Relaxed structures: La2ReO5

One point defect at a time was put into La2ReO5: O vacancy (site 3 of 4); Li interstitial. The perfect cell has 32 atoms. Its lattice was held, and the atoms relaxed.

A neutral O vacancy (site 3 of 4) in La2ReO5 (P4/n), 32-atom cell, spin-polarized, relaxed in PBEsol (VASP):
{"group": "P-4", "cell": {"a": 8.806, "c": 5.914}, "sites": [["La", "4h", 0.1459, 0.1491, 0.2505], ["La", "4h", 0.34, 0.6578, 0.2269], ["O", "1a", 0, 0, 0], ["O", "1b", 0, 0, 0.5], ["O", "1c", 0.5, 0.5, 0], ["O", "4h", 0.0803, 0.6992, 0.3917], ["O", "4h", 0.0884, 0.2996, 0.9074], ["O", "4h", 0.2016, 0.5874, 0.9013], ["O", "4h", 0.2085, 0.423, 0.4077], ["Re", "2g", 0, 0.5, 0.463], ["Re", "2g", 0, 0.5, 0.8389]]}

A neutral Li interstitial in La2ReO5 (P4/n), 32-atom cell, spin-polarized, relaxed in PBEsol (VASP):
33
Lattice="0 0 5.9142 8.8063 0 0 0 8.8063 0" pbc="T T T"
O 0.009 8.767 0.07
O 0.835 2.655 0.531
O 7.107 3.711 0.517
O 1.846 5.203 0.602
O 8.094 6.209 0.65
Re 0.084 4.438 0.951
La 7.6 1.525 1.435
La 3.151 3.046 1.458
La 5.69 5.648 1.462
La 1.6 7.544 1.473
Li 7.793 7.749 1.496
O 6.243 7.996 2.345
O 2.774 0.737 2.388
O 5.286 1.735 2.353
O 3.765 7.065 2.383
Re 4.535 0.011 2.74
O 0.034 8.729 2.884
O 4.437 4.364 2.952
Re 0.071 4.39 3.178
O 8.109 2.643 3.58
O 1.792 3.593 3.56
O 7.134 5.152 3.55
O 0.839 6.117 3.552
La 1.313 1.297 4.449
La 5.784 3.117 4.443
La 3.124 5.642 4.444
La 7.595 7.434 4.451
Re 4.498 8.803 4.974
O 3.677 1.719 5.324
O 5.233 7.042 5.34
O 2.72 8.035 5.28
O 6.223 0.772 5.379
O 4.435 4.36 5.906
